GaAlNAs (I-4m2)

GaAlNAs was modelled from GaAlNP (Pmm2; itself made from GaAlN2 by substitution) by replacing P by As, then rearranging the Al and Ga atoms into a pattern of space group I-4m2.

VASP relaxed the cell in PBE, with PBE PAW potentials (N, Al, Ga_d, As), a 520 eV cutoff, Gaussian smearing of 0.1 eV.

Computing times, on virtual CPUs of a shared server
Method | k-points | One run
PBE (VASP) | 5×5×5 | not given
r2SCAN (GPAW) | 5×5×5 | 12 min on 8 CPUs
One run is the wall time to compute the 16-atom cell from scratch, at fixed geometry with those k-points, plus any analysis of its bands, orbitals and charges, which differs between methods.

The density of states is a broadened average over interpolated bands, and can be 20% or more from the value at the Fermi level itself. In PBE another ordering, of space group P2221, lies 6 meV/atom lower.

The crystal is tetragonal (I-4m2). Its primitive cell in fractional coordinates:
a, b, c = 7.207, 7.217, 7.217 Å; α, β, γ = 120.09°, 60.04°, 119.96°
N 0.1219 0.3719 0.109
N 0.1219 0.891 0.6281
N 0.641 0.3719 0.109
N 0.641 0.891 0.6281
Al 0.9755 0.4746 0.0235
Al 0.9755 0.9765 0.5254
Al 0.0365 0.0374 0.9626
Al 0.5383 0.0374 0.9626
Ga 0.4786 0.4774 0.0202
Ga 0.4786 0.9798 0.5226
Ga 0.0332 0.5343 0.4657
Ga 0.5355 0.5343 0.4657
As 0.1339 0.3839 0.6161
As 0.1315 0.8815 0.1185
As 0.6315 0.3815 0.6185
As 0.629 0.879 0.121

Property | PBE
Formation energy (eV/atom) | −0.328
Volume per atom (Å³) | 16.59
Density of states within 0.4 eV of E_F (states/eV per atom) | 0.13

It has no band gap in PBE, and the states at the Fermi level are mainly As p. The machine-learned potential MACE-MPA-0 has no result, as it relaxes the crystal to another structure.